MgSc2SiO6 (P-6m2)

MgSc2SiO6 was derived from CdIn2SiO6 (P-6m2; itself made from InGaO3 by substitution) by replacing Cd by Mg, then replacing In by Sc.

The geometry is from PBE (VASP, 520 eV cutoff) under symmetry constraints. Single-point runs followed with G0W0@PBE (VASP). Values from the machine-learned potential MACE-MPA-0+D3(BJ) follow a separate relaxation.

Computing times, on virtual CPUs of a shared server
Method | k-points | One run
PBE (VASP) | 9×9×2 | not given
r2SCAN (GPAW) | 9×9×2 | 12 min on 2 CPUs
HSE06 (VASP) | 5×5×1 | not given
G0W0@PBE (VASP) | 4×4×1 | not given
MACE-MPA-0+D3(BJ) | n/a | under 1 s on 1 CPU
One run is the wall time to compute the 10-atom cell from scratch, at fixed geometry with those k-points, plus any analysis of its bands, orbitals and charges, which differs between methods.

A machine-learned potential finds that this structure, once disturbed, distorts and gains at least 129 meV per atom. The G0W0@PBE gap is rough, as its k-mesh is coarse.

Property | Method and value
Band gap (eV) | PBE gives 2.12, G0W0@PBE gives 3.73
Formation energy (eV/atom) | PBE gives −2.934, MACE-MPA-0+D3(BJ) gives −3.144
Volume per atom (Å³) | PBE gives 11.01, MACE-MPA-0+D3(BJ) gives 10.69
Bulk modulus (GPa) | PBE gives 157, MACE-MPA-0+D3(BJ) gives 174
Harmonic-mean electron mass (m_e) | PBE gives 0.617
Harmonic-mean hole mass (m_e) | PBE gives 1.81

In PBE the gap is direct; the valence edge is mainly O p; the conduction edge is mainly O p, Si s and O s.

At 0 K, PBE finds it unstable, with imaginary vibration at the zone centre (down to 36i cm⁻¹).

The crystal is hexagonal (P-6m2). Its primitive cell in fractional coordinates:
a, b, c = 3.358, 3.358, 11.27 Å; α, β, γ = 90°, 90°, 120°
O 0.3333 0.6667 0.1849
O 0.6667 0.3333 0.6465
O 0.6667 0.3333 0.3535
O 0.3333 0.6667 0.8151
O 0 0 0
O 0 0 0.5
Si 0.6667 0.3333 0.5
Mg 0.3333 0.6667 0
Sc 0 0 0.2388
Sc 0 0 0.7612